Computed properties of TeS5 (C2)

This crystal was built from Te (P3121) by replacing 83.3% of the Te by Se in an ordered pattern, then replacing Se by S.

Method
Structure relaxed by PBEsol in the program GPAW. Also run on that structure: G0W0@PBE (VASP) and the hybrid HSE06 (PySCF). Relaxed separately: SCAN (VASP).

Computing times, on virtual CPUs of a shared Intel Xeon server
Method | k-points | One run
PBEsol (GPAW) | 7×7×7 | 2.5 min on 2 CPUs
SCAN (VASP) | 7×7×7 | not given
HSE06 (PySCF) | 4×4×4 | not given
G0W0@PBE (VASP) | 3×3×3 | not given
One run is the wall time to compute the 6-atom cell from scratch, at fixed geometry with those k-points, plus any analysis of its bands, orbitals and charges, which differs between methods.

The cell's proportions changed by 26% as it relaxed. Relaxed with PBEsol (Quantum ESPRESSO) in place of PBEsol (GPAW), this cell has proportions that differ by 3%, so its geometry is uncertain. The G0W0@PBE k-mesh misses a band edge, which was reached by a step of 0.25 eV along the PBEsol bands. Spin-orbit coupling is left out of the properties listed below, though the crystal holds Te. The formation energy's elemental references include the S8 molecule.

Properties
Property | PBEsol | G0W0@PBE | SCAN | HSE06
Band gap (eV) | 0.97 | 1.74 | 1.67 | 1.87
Formation energy (eV/atom) | 0.028 | n/a | 0.016 | n/a
Volume per atom (Å³) | 24.44 | n/a | 27.87 | n/a
Harmonic-mean electron mass (m_e) | 0.455 | n/a | 0.853 | n/a

In PBEsol the gap is indirect; the conduction edge is mainly Te p and S p. The machine-learned potential PET-OMat-S has no result, as it relaxes the crystal to another structure.

Stability
In PBEsol it is unstable against its elements.

Structure
The crystal is monoclinic (C2). Its primitive cell in POSCAR format:
TeS5
1.0
-3.9933 0 0
1.9966 -4.023 4.748
1.9966 3.8483 4.5862
S Te
5 1
Direct
0.9715 0.1667 0.1667
0.4337 0.2163 0.4366
0.9906 0.7765 0.9401
0.6074 0.5569 0.3932
0.1141 0.117 0.8968
0.3827 0.6667 0.6667